Pb8Se3S5 (P2/m)

This crystal was modelled from Pb8Se3Te5 (P2/m; itself made from PbTe by substitution) by replacing Te by S.

r2SCAN: meta-GGA DFT (VASP), gave the structure
HSE06: hybrid DFT (VASP), at the r2SCAN geometry
PBEsol: plane-wave DFT (VASP), relaxed for itself

Computing times, on virtual CPUs of a shared AMD EPYC server
Method | k-points | One run
r2SCAN (VASP) | 3×4×3 | 3.6 min on 6 CPUs
PBEsol (VASP) | 3×4×3 | 4.4 min on 2 CPUs
LAK (VASP) | 3×4×3 | 3.7 min on 4 CPUs
HSE06 (VASP) | 2×2×2 | 5.2 min on 16 CPUs
One run is the wall time to compute the 16-atom cell from scratch, at fixed geometry with those k-points, plus any analysis of its bands, orbitals and charges, which differs between methods.

Spin-orbit coupling is left out of the properties listed below, though the crystal holds Pb. The formation energy's elemental references include the S8 molecule. Optical values are for the mean permittivity over polarisations, from direct transitions, broadened by 0.1 eV or more, and lack excitons, local fields and phonons. They have a k-mesh of their own (4×6×4), which can leave them a few per cent off. For HSE06 they come from the transitions of r2SCAN, all moved by the difference between the direct gaps, which can jump by a few tenths of an eV where that gap changes its k-point or its bands. The onset of absorption is not the band gap. In tests on known crystals, it was typically 23% too low in PBEsol and 8% too low in r2SCAN, but 9% too high with the hybrid HSE06.

Band gap (eV): r2SCAN gives 0.65, HSE06 gives 0.84, PBEsol gives 0.15
Formation energy (eV/atom): r2SCAN gives −0.670, PBEsol gives −0.538
Volume per atom (Å³): r2SCAN gives 27.73, PBEsol gives 26.74
Onset of strong absorption (10 per μm), in eV: r2SCAN gives 1.75, HSE06 gives 1.88, PBEsol gives 1.26

In r2SCAN the gap is nearly direct; the valence edge is mainly Pb s, S p and Se p; the conduction edge is mainly Pb p and S s. LAK in the program VASP disagrees on the band gap, giving 1.15 eV.

At 0 K, the machine-learned potential PET-MAD-S 1.6 finds it unstable, with imaginary vibration at the zone centre (down to 26i cm⁻¹).

The crystal is monoclinic (P2/m). Its primitive cell in POSCAR format:
Pb8Se3S5
1.0
8.5522 0 0.0014
0 6.0735 0
-4.2747 0 8.5415
Se S Pb
3 5 8
Direct
0.8765 0 0.7548
0.1235 0 0.2452
0 0.5 0.5
0.3744 0 0.7465
0.7496 0.5 0.0038
0.5 0.5 0.5
0.2504 0.5 0.9962
0.6256 0 0.2535
0.3813 0.5 0.7513
0.8727 0.5 0.7561
0.26 0 0.9977
0.6187 0.5 0.2487
0 0 0.5
0.74 0 0.0023
0.1273 0.5 0.2439
0.5 0 0.5